Crystal record: Rb5CuSb2 (R-3m)

This crystal was derived from Cs5CuSb2 (R-3m) by replacing Cs by Rb.

Method
The geometry is from HSE06 (VASP, 500 eV cutoff) under symmetry constraints. Single-point runs followed with TPSS (VASP). Values from r2SCAN (VASP) and the machine-learned potential SevenNet-0 follow a separate relaxation.

Computing times, on virtual CPUs of a shared Intel Xeon server
Method | k-points | One run
HSE06 (VASP) | 3×3×3 | 7.4 min on 16 CPUs
r2SCAN (VASP) | 5×5×5 | 3.9 min on 6 CPUs
TPSS (VASP) | 5×5×5 | 11 min on 2 CPUs
MN12-L (VASP) | 5×5×5 | 22 min on 6 CPUs
revM06 (VASP) | 3×3×3 | 3.6 min on 16 CPUs
SevenNet-0 | n/a | under 1 s on 1 CPU
One run is the wall time to compute the 8-atom cell from scratch, at fixed geometry with those k-points, plus any analysis of its bands, orbitals and charges, which differs between methods. Semilocal runs correct the energies, forces and stresses of HSE06 (VASP) for a coarse k-mesh, and a single run's time leaves them out.

Spin-orbit coupling is left out of the properties listed below, though the crystal holds Sb. The HSE06 k-mesh is coarse, which can put its gap about 0.05 eV off.

Structure
The crystal is trigonal (R-3m). Its primitive cell in POSCAR format:
Rb5CuSb2
1.0
-6.2271 0 0
3.1135 -5.3928 0
3.1135 1.7976 9.6925
Cu Sb Rb
1 2 5
Direct
0 0.5 0.5
0.8273 0.4137 0.241
0.1727 0.5863 0.759
0 0 0
0.2734 0.1367 0.4101
0.7266 0.8633 0.5899
0.5671 0.2836 0.8507
0.4329 0.7164 0.1493

Stability
At 0 K, SevenNet-0 finds almost no stiffness against one strain.

Properties
Property | Method and value
Band gap (eV) | HSE06 gives 1.23, r2SCAN gives 1.12, TPSS gives 0.81
Formation energy (eV/atom) | HSE06 gives −0.401, r2SCAN gives −0.467, SevenNet-0 gives −0.312
Volume per atom (Å³) | HSE06 gives 40.69, r2SCAN gives 40.08, SevenNet-0 gives 39.76
Harmonic-mean electron mass (m_e) | r2SCAN gives 0.209
Harmonic-mean hole mass (m_e) | r2SCAN gives 1.29

In HSE06 the gap is indirect; the conduction edge is mainly Sb s and Rb s. revM06 typically makes a semiconductor's gap 1.3 eV too wide. The hybrid revM06 in the program VASP disagrees on the band gap, giving 2.34 eV.